Relaxed structures: Ag3GaTe4

In Ag3GaTe4, every Ag atom was replaced by Li, Na, Cu or Au. Each began in the structure of Ag3GaTe4, and the atoms and the lattice relaxed within its symmetry.

Ag3GaTe4 (I-42m), relaxed in PBEsol:
{"group": "I-42m", "cell": {"a": 6.159, "c": 12.556}, "sites": [["Ag", "2a", 0, 0, 0], ["Ag", "4d", 0, 0.5, 0.25], ["Ga", "2b", 0, 0, 0.5], ["Te", "8i", 0.2445, 0.2445, 0.6222]]}

Ag3GaTe4 (I-42m), relaxed in r2SCAN+D3(BJ)-ATM:
{"group": "I-42m", "cell": {"a": 6.209, "c": 12.596}, "sites": [["Ag", "2a", 0, 0, 0], ["Ag", "4d", 0, 0.5, 0.25], ["Ga", "2b", 0, 0, 0.5], ["Te", "8i", 0.2421, 0.2421, 0.6212]]}

Ag3GaTe4 (I-42m), relaxed in HSE06:
{"group": "I-42m", "cell": {"a": 6.219, "c": 12.813}, "sites": [["Ag", "2a", 0, 0, 0], ["Ag", "4d", 0, 0.5, 0.25], ["Ga", "2b", 0, 0, 0.5], ["Te", "8i", 0.2417, 0.2417, 0.6204]]}

Li3GaTe4 (I-42m), unstable to distortion according to a learned potential, relaxed in PBEsol (doubtful: two programs disagree under PBEsol):
{"group": "I-42m", "cell": {"a": 5.516, "c": 14.69}, "sites": [["Ga", "2b", 0, 0, 0.5], ["Li", "2a", 0, 0, 0], ["Li", "4d", 0, 0.5, 0.25], ["Te", "8i", 0.248, 0.248, 0.117]]}

Li3GaTe4 (I-42m), unstable to distortion according to a learned potential, relaxed in HSE06:
{"group": "I-42m", "cell": {"a": 5.616, "c": 14.647}, "sites": [["Ga", "2b", 0, 0, 0.5], ["Li", "2a", 0, 0, 0], ["Li", "4d", 0, 0.5, 0.25], ["Te", "8i", 0.2493, 0.2493, 0.1155]]}

Na3GaTe4 (I-42m), unstable to distortion according to a learned potential, relaxed in PBEsol:
{"group": "I-42m", "cell": {"a": 5.991, "c": 16.032}, "sites": [["Ga", "2b", 0, 0, 0.5], ["Na", "2a", 0, 0, 0], ["Na", "4d", 0, 0.5, 0.25], ["Te", "8i", 0.2242, 0.2242, 0.6115]]}

Na3GaTe4 (I-42m), unstable to distortion according to a learned potential, relaxed in HSE06:
{"group": "I-42m", "cell": {"a": 6.152, "c": 15.819}, "sites": [["Ga", "2b", 0, 0, 0.5], ["Na", "2a", 0, 0, 0], ["Na", "4d", 0, 0.5, 0.25], ["Te", "8i", 0.227, 0.227, 0.6088]]}

Cu3GaTe4 (I-42m), relaxed in PBEsol:
{"group": "I-42m", "cell": {"a": 5.865, "c": 11.814}, "sites": [["Cu", "2a", 0, 0, 0], ["Cu", "4d", 0, 0.5, 0.25], ["Ga", "2b", 0, 0, 0.5], ["Te", "8i", 0.2414, 0.2414, 0.1291]]}

Cu3GaTe4 (I-42m), relaxed in HSE06:
{"group": "I-42m", "cell": {"a": 5.915, "c": 12.03}, "sites": [["Cu", "2a", 0, 0, 0], ["Cu", "4d", 0, 0.5, 0.25], ["Ga", "2b", 0, 0, 0.5], ["Te", "8i", 0.2442, 0.2442, 0.1273]]}

Au3GaTe4 (I-42m), relaxed in r2SCAN+D3(BJ)-ATM:
{"group": "I-42m", "cell": {"a": 6.162, "c": 12.461}, "sites": [["Au", "2a", 0, 0, 0], ["Au", "4d", 0, 0.5, 0.25], ["Ga", "2b", 0, 0, 0.5], ["Te", "8i", 0.2463, 0.2463, 0.6232]]}

Au3GaTe4 (I-42m), relaxed in HSE06:
{"group": "I-42m", "cell": {"a": 6.178, "c": 12.551}, "sites": [["Au", "2a", 0, 0, 0], ["Au", "4d", 0, 0.5, 0.25], ["Ga", "2b", 0, 0, 0.5], ["Te", "8i", 0.2465, 0.2465, 0.623]]}

Cu3GaTe4 (I-42m), held on the lattice of Ag3GaTe4, relaxed in r2SCAN:
{"group": "I-42m", "cell": {"a": 6.237, "c": 12.674}, "sites": [["Cu", "2a", 0, 0, 0], ["Cu", "4d", 0, 0.5, 0.25], ["Ga", "2b", 0, 0, 0.5], ["Te", "8i", 0.2447, 0.2447, 0.1272]]}

Cu3GaTe4 (I-42m), held on the lattice of Ag3GaTe4, relaxed in PBEsol:
{"group": "I-42m", "cell": {"a": 6.159, "c": 12.556}, "sites": [["Cu", "2a", 0, 0, 0], ["Cu", "4d", 0, 0.5, 0.25], ["Ga", "2b", 0, 0, 0.5], ["Te", "8i", 0.2418, 0.2418, 0.1286]]}

Cu3GaTe4 (I-42m), held on the lattice of Ag3GaTe4, relaxed in HSE06:
{"group": "I-42m", "cell": {"a": 6.219, "c": 12.814}, "sites": [["Cu", "2a", 0, 0, 0], ["Cu", "4d", 0, 0.5, 0.25], ["Ga", "2b", 0, 0, 0.5], ["Te", "8i", 0.2473, 0.2473, 0.1251]]}
